Relaxed structures: PtHgO2

In PtHgO2, every Pt atom was replaced by Ni, Pd or Sn. Each began in the structure of PtHgO2, and the atoms and the lattice relaxed within its symmetry.

NiHgO2 (P21/c), held on the lattice of PtHgO2, relaxed in PBEsol (VASP):
{"group": "P2_1/c", "cell": {"a": 5.007, "b": 4.464, "c": 5.416, "beta": 100.49}, "sites": [["Hg", "2a", 0, 0, 0], ["Ni", "2d", 0.5, 0, 0.5], ["O", "4e", 0.3377, 0.7371, 0.7132]]}
